Relaxed structures: Ni6ZnAl8

In Ni6ZnAl8, one Al atom in 16 (11-fold site) was replaced by Cu or Cd. All runs used one cell of 30 atoms, in which the atoms and the lattice relaxed.

Ni6ZnAl8 (R-3), relaxed in r2SCAN:
{"group": "R-3", "cell": {"a": 6.936, "c": 14.603}, "sites": [["Al", "6c", 0, 0, 0.3331], ["Al", "18f", 0.001, 0.6692, 0.1169], ["Ni", "18f", 0.0004, 0.6649, 0.9507], ["Zn", "3a", 0, 0, 0]]}

Ni6ZnAl8 (R-3), relaxed in PBEsol:
{"group": "R-3", "cell": {"a": 6.927, "c": 14.591}, "sites": [["Al", "6c", 0, 0, 0.333], ["Al", "18f", 0.0015, 0.6705, 0.117], ["Ni", "18f", 0.0004, 0.6648, 0.9509], ["Zn", "3a", 0, 0, 0]]}

Ni6ZnAl8 (R-3), relaxed in r2SCAN+rVV10:
{"group": "R-3", "cell": {"a": 6.92, "c": 14.58}, "sites": [["Al", "6c", 0, 0, 0.3331], ["Al", "18f", 0.0011, 0.3318, 0.1169], ["Ni", "18f", 0.0004, 0.3353, 0.9508], ["Zn", "3a", 0, 0, 0]]}

Ni6ZnAl8 (R-3), relaxed in HSE06:
{"group": "R-3", "cell": {"a": 6.943, "c": 14.612}, "sites": [["Al", "6c", 0, 0, 0.333], ["Al", "18f", 0.0013, 0.3311, 0.1167], ["Ni", "18f", 0.0004, 0.3371, 0.9507], ["Zn", "3a", 0, 0, 0]]}

Ni6ZnAl8 (R-3), relaxed in HISS:
{"group": "R-3", "cell": {"a": 6.914, "c": 14.56}, "sites": [["Al", "6c", 0, 0, 0.3329], ["Al", "18f", 0.0014, 0.3309, 0.1165], ["Ni", "18f", 0.0004, 0.3372, 0.9507], ["Zn", "3a", 0, 0, 0]]}

Cu substituting for Al (11-fold site) in Ni6ZnAl8 (R-3), 1 in 16, relaxed in r2SCAN:
30
Lattice="-6.9164 0.0063 -0.0016 -3.4528 -5.9881 -0.0027 3.4623 -1.9972 9.7366" pbc="T T T"
Ni -5.77 -5.982 0.706
Ni -2.293 -3.988 0.708
Ni -5.754 -1.999 0.707
Al -8.069 -5.986 1.718
Al -4.599 -3.995 1.695
Al -1.147 -1.986 1.698
Al -5.76 -5.984 3.152
Al -2.298 -3.987 3.155
Al -5.758 -2.004 3.154
Ni -8.071 -5.991 4.149
Ni -4.596 -3.992 4.147
Ni -1.151 -1.988 4.134
Al -3.467 -6.014 4.935
Zn -0.009 -3.97 4.914
Al -3.425 -1.993 4.935
Ni -5.769 -5.969 5.557
Ni -2.32 -4.011 5.566
Ni 1.188 -1.994 5.566
Al -1.143 -5.974 6.583
Al -4.619 -3.993 6.583
Cu -1.154 -1.984 6.596
Al -5.715 -6.07 7.99
Al -2.264 -3.904 7.99
Al 1.07 -1.992 7.989
Ni -1.147 -5.98 9.001
Ni -4.611 -3.993 9.003
Ni -1.138 -1.995 9.083
Al -3.443 -5.971 9.722
Al 0.015 -4.004 9.724
Zn 3.45 -1.998 9.731

Cu substituting for Al (11-fold site) in Ni6ZnAl8 (R-3), 1 in 16, relaxed in PBEsol:
30
Lattice="-6.9065 0.0069 -0.0018 -3.4473 -5.98 -0.0031 3.4578 -1.9944 9.7265" pbc="T T T"
Ni -5.762 -5.973 0.7
Ni -2.289 -3.982 0.703
Ni -5.744 -1.997 0.701
Al -8.064 -5.98 1.718
Al -4.586 -3.995 1.695
Al -1.143 -1.976 1.698
Al -5.757 -5.971 3.146
Al -2.288 -3.979 3.15
Al -5.75 -2.009 3.149
Ni -8.059 -5.984 4.148
Ni -4.587 -3.987 4.146
Ni -1.149 -1.984 4.132
Al -3.463 -6.01 4.937
Zn -0.01 -3.962 4.913
Al -3.416 -1.99 4.94
Ni -5.762 -5.958 5.547
Ni -2.319 -4.008 5.556
Ni 1.19 -1.991 5.557
Al -1.139 -5.957 6.579
Al -4.62 -3.99 6.579
Cu -1.148 -1.984 6.589
Al -5.703 -6.077 7.975
Al -2.263 -3.885 7.976
Al 1.067 -1.985 7.975
Ni -1.144 -5.971 8.993
Ni -4.604 -3.987 8.995
Ni -1.134 -1.993 9.076
Al -3.437 -5.961 9.713
Al 0.016 -3.999 9.711
Zn 3.445 -1.995 9.72

Cu substituting for Al (11-fold site) in Ni6ZnAl8 (R-3), 1 in 16, relaxed in r2SCAN+rVV10:
30
Lattice="-6.8997 0.0064 -0.0016 -3.4443 -5.9736 -0.0027 3.454 -1.9923 9.7192" pbc="T T T"
Ni -5.755 -5.967 0.704
Ni -2.288 -3.979 0.706
Ni -5.74 -1.993 0.705
Al -8.05 -5.971 1.715
Al -4.587 -3.986 1.693
Al -1.144 -1.981 1.696
Al -5.747 -5.969 3.146
Al -2.292 -3.977 3.149
Al -5.744 -1.999 3.148
Ni -8.051 -5.976 4.142
Ni -4.586 -3.983 4.14
Ni -1.148 -1.984 4.128
Al -3.458 -5.999 4.927
Zn -0.008 -3.961 4.907
Al -3.418 -1.988 4.927
Ni -5.754 -5.955 5.547
Ni -2.313 -4 5.556
Ni 1.183 -1.99 5.556
Al -1.14 -5.959 6.572
Al -4.608 -3.983 6.572
Cu -1.151 -1.979 6.584
Al -5.701 -6.057 7.975
Al -2.259 -3.893 7.974
Al 1.067 -1.987 7.974
Ni -1.143 -5.966 8.985
Ni -4.599 -3.982 8.987
Ni -1.136 -1.991 9.066
Al -3.434 -5.957 9.704
Al 0.015 -3.994 9.706
Zn 3.442 -1.993 9.713

Cu substituting for Al (11-fold site) in Ni6ZnAl8 (R-3), 1 in 16, relaxed in HSE06:
30
Lattice="-6.9241 0.0043 -0.0023 -3.4583 -5.9955 -0.0019 3.4665 -2.0002 9.7575" pbc="T T T"
Ni -5.788 -5.988 0.711
Ni -2.292 -3.984 0.712
Ni -5.755 -2.014 0.71
Al -8.086 -5.996 1.721
Al -4.601 -4.005 1.694
Al -1.148 -1.984 1.694
Al -5.774 -5.985 3.159
Al -2.298 -3.992 3.164
Al -5.764 -2.014 3.163
Ni -1.16 -1.978 4.117
Ni -8.086 -6.008 4.156
Ni -4.593 -3.999 4.153
Al -3.478 -6.035 4.946
Zn -0.019 -3.96 4.932
Al -3.415 -1.997 4.948
Ni -5.78 -5.972 5.565
Ni -2.347 -4.036 5.576
Ni 1.218 -1.987 5.576
Al -1.143 -5.979 6.596
Al -4.628 -4.002 6.596
Cu -1.151 -1.994 6.61
Al -5.722 -6.083 8.013
Al -2.269 -3.91 8.013
Al 1.078 -1.993 8.012
Ni -1.154 -5.977 9.021
Ni -4.623 -4.012 9.021
Ni -1.128 -2.001 9.116
Al -3.448 -5.981 9.747
Al 0.015 -4.01 9.745
Zn 3.453 -2.002 9.75

Cu substituting for Al (11-fold site) in Ni6ZnAl8 (R-3), 1 in 16, relaxed in HISS:
30
Lattice="-6.8953 0.0041 -0.0024 -3.4441 -5.9706 -0.0019 3.4523 -1.9919 9.7271" pbc="T T T"
Ni -5.764 -5.964 0.709
Ni -2.283 -3.966 0.71
Ni -5.731 -2.007 0.708
Al -8.054 -5.972 1.712
Al -4.581 -3.989 1.685
Al -1.142 -1.975 1.684
Al -5.752 -5.959 3.152
Al -2.288 -3.976 3.157
Al -5.739 -2.007 3.156
Ni -8.053 -5.984 4.143
Ni -4.573 -3.982 4.14
Ni -1.156 -1.968 4.101
Al -3.465 -6.011 4.929
Zn -0.02 -3.942 4.915
Al -3.399 -1.989 4.933
Ni -5.757 -5.946 5.546
Ni -2.34 -4.022 5.558
Ni 1.216 -1.978 5.558
Al -1.138 -5.952 6.572
Al -4.61 -3.986 6.572
Cu -1.145 -1.987 6.589
Al -5.699 -6.059 7.993
Al -2.262 -3.894 7.992
Al 1.077 -1.985 7.992
Ni -1.149 -5.952 8.993
Ni -4.604 -3.996 8.994
Ni -1.122 -1.993 9.091
Al -3.434 -5.957 9.718
Al 0.015 -3.993 9.715
Zn 3.44 -1.993 9.72

Cd substituting for Al (11-fold site) in Ni6ZnAl8 (R-3), 1 in 16, relaxed in r2SCAN:
30
Lattice="-6.9581 -0.0015 -0.0011 -3.4803 -6.0235 0.0009 3.4802 -2.0092 9.8201" pbc="T T T"
Zn -3.486 -6.026 0.019
Al -6.959 -4.016 0.021
Al -3.477 -2.009 0.017
Ni -5.81 -6.018 0.733
Ni -2.316 -4.006 0.733
Ni -5.793 -2.025 0.733
Al -4.628 -4.024 1.716
Al -1.158 -1.994 1.709
Al -8.132 -6.03 1.755
Al -5.806 -6.013 3.174
Al -2.315 -4.006 3.178
Al -5.8 -2.028 3.178
Ni -1.167 -1.99 4.114
Ni -8.126 -6.032 4.178
Ni -4.629 -4.019 4.173
Al -3.49 -6.045 4.877
Zn -0.017 -3.987 4.871
Al -3.455 -2.009 4.878
Ni -5.832 -5.969 5.594
Ni -2.368 -4.084 5.601
Ni 1.247 -2.004 5.601
Al -1.157 -6.016 6.626
Al -4.646 -4.025 6.625
Cd -1.146 -2.022 6.692
Al -5.818 -6.005 8.115
Al -2.345 -4.045 8.117
Al 1.211 -2.006 8.118
Ni -1.163 -6.014 9.098
Ni -4.645 -4.03 9.098
Ni -1.15 -2.012 9.225

Cd substituting for Al (11-fold site) in Ni6ZnAl8 (R-3), 1 in 16, relaxed in PBEsol:
30
Lattice="-6.9476 -0.0012 -0.0008 -3.4749 -6.0136 0.0006 3.4746 -2.0054 9.8067" pbc="T T T"
Zn -3.482 -6.016 0.018
Al -6.947 -4.008 0.022
Al -3.472 -2.006 0.014
Ni -5.803 -6.008 0.728
Ni -2.312 -3.999 0.728
Ni -5.784 -2.021 0.728
Al -4.615 -4.022 1.716
Al -1.155 -1.983 1.708
Al -8.127 -6.024 1.755
Al -5.803 -5.997 3.169
Al -2.304 -3.997 3.172
Al -5.792 -2.033 3.172
Ni -1.165 -1.986 4.112
Ni -8.114 -6.022 4.177
Ni -4.621 -4.013 4.172
Al -3.486 -6.038 4.874
Zn -0.017 -3.979 4.87
Al -3.446 -2.005 4.88
Ni -5.823 -5.961 5.585
Ni -2.365 -4.075 5.591
Ni 1.246 -1.999 5.592
Al -1.154 -5.997 6.62
Al -4.647 -4.021 6.619
Cd -1.139 -2.021 6.682
Al -5.806 -6.011 8.099
Al -2.343 -4.024 8.1
Al 1.206 -1.999 8.101
Ni -1.162 -6.003 9.087
Ni -4.64 -4.023 9.086
Ni -1.148 -2.007 9.212

Cd substituting for Al (11-fold site) in Ni6ZnAl8 (R-3), 1 in 16, relaxed in r2SCAN+rVV10:
30
Lattice="-6.9409 -0.0014 -0.0011 -3.4716 -6.0085 0.0008 3.4715 -2.0041 9.8023" pbc="T T T"
Zn -3.477 -6.011 0.018
Al -6.941 -4.005 0.02
Al -3.469 -2.004 0.016
Ni -5.795 -6.003 0.731
Ni -2.311 -3.997 0.731
Ni -5.779 -2.018 0.731
Al -4.616 -4.014 1.714
Al -1.155 -1.989 1.707
Al -8.112 -6.016 1.752
Al -5.792 -5.997 3.168
Al -2.309 -3.996 3.172
Al -5.786 -2.024 3.171
Ni -1.164 -1.986 4.109
Ni -8.105 -6.016 4.171
Ni -4.618 -4.009 4.166
Al -3.481 -6.03 4.869
Zn -0.017 -3.978 4.865
Al -3.446 -2.004 4.871
Ni -5.818 -5.955 5.584
Ni -2.36 -4.072 5.591
Ni 1.242 -1.999 5.591
Al -1.154 -6 6.615
Al -4.636 -4.015 6.614
Cd -1.143 -2.017 6.68
Al -5.802 -5.993 8.099
Al -2.339 -4.033 8.101
Al 1.206 -2.001 8.102
Ni -1.16 -6 9.082
Ni -4.634 -4.019 9.082
Ni -1.148 -2.007 9.207

Cd substituting for Al (11-fold site) in Ni6ZnAl8 (R-3), 1 in 16, relaxed in HSE06:
30
Lattice="-6.9682 -0.0028 -0.0018 -3.4865 -6.0321 0.0007 3.4858 -2.0115 9.8265" pbc="T T T"
Zn -3.488 -6.035 0.02
Al -6.971 -4.024 0.026
Al -3.484 -2.009 0.016
Ni -5.827 -6.026 0.736
Ni -2.316 -3.999 0.735
Ni -5.797 -2.041 0.734
Al -4.63 -4.034 1.713
Al -1.159 -1.991 1.705
Al -8.152 -6.042 1.752
Al -5.821 -6.014 3.178
Al -2.313 -4.011 3.182
Al -5.809 -2.038 3.182
Ni -1.176 -1.98 4.106
Ni -8.145 -6.051 4.176
Ni -4.625 -4.026 4.173
Al -3.497 -6.058 4.877
Zn -0.019 -3.99 4.876
Al -3.456 -2.012 4.883
Ni -5.837 -5.987 5.596
Ni -2.389 -4.095 5.604
Ni 1.263 -1.996 5.605
Al -1.156 -6.016 6.625
Al -4.663 -4.033 6.625
Cd -1.141 -2.034 6.694
Al -5.829 -6.02 8.126
Al -2.357 -4.051 8.128
Al 1.223 -2.005 8.13
Ni -1.17 -6.012 9.104
Ni -4.659 -4.046 9.104
Ni -1.137 -2.014 9.236

Cd substituting for Al (11-fold site) in Ni6ZnAl8 (R-3), 1 in 16, relaxed in HISS:
30
Lattice="-6.9396 -0.0026 -0.0017 -3.4721 -6.0074 0.0006 3.4714 -2.0031 9.7929" pbc="T T T"
Zn -3.472 -6.01 0.02
Al -6.943 -4.009 0.028
Al -3.471 -1.999 0.016
Ni -5.802 -6.002 0.733
Ni -2.307 -3.98 0.732
Ni -5.773 -2.035 0.731
Al -8.12 -6.017 1.742
Al -4.61 -4.018 1.703
Al -1.153 -1.981 1.696
Al -5.799 -5.988 3.17
Al -2.302 -3.995 3.174
Al -5.785 -2.031 3.173
Ni -1.172 -1.971 4.092
Ni -8.112 -6.027 4.161
Ni -4.605 -4.009 4.159
Al -3.482 -6.032 4.859
Zn -0.019 -3.975 4.86
Al -3.443 -2.004 4.867
Ni -5.812 -5.965 5.575
Ni -2.38 -4.077 5.583
Ni 1.257 -1.986 5.584
Al -1.151 -5.989 6.598
Al -4.647 -4.017 6.598
Cd -1.135 -2.027 6.67
Al -5.806 -5.996 8.103
Al -2.35 -4.034 8.105
Al 1.221 -1.997 8.107
Ni -1.166 -5.987 9.074
Ni -4.64 -4.03 9.074
Ni -1.131 -2.005 9.204
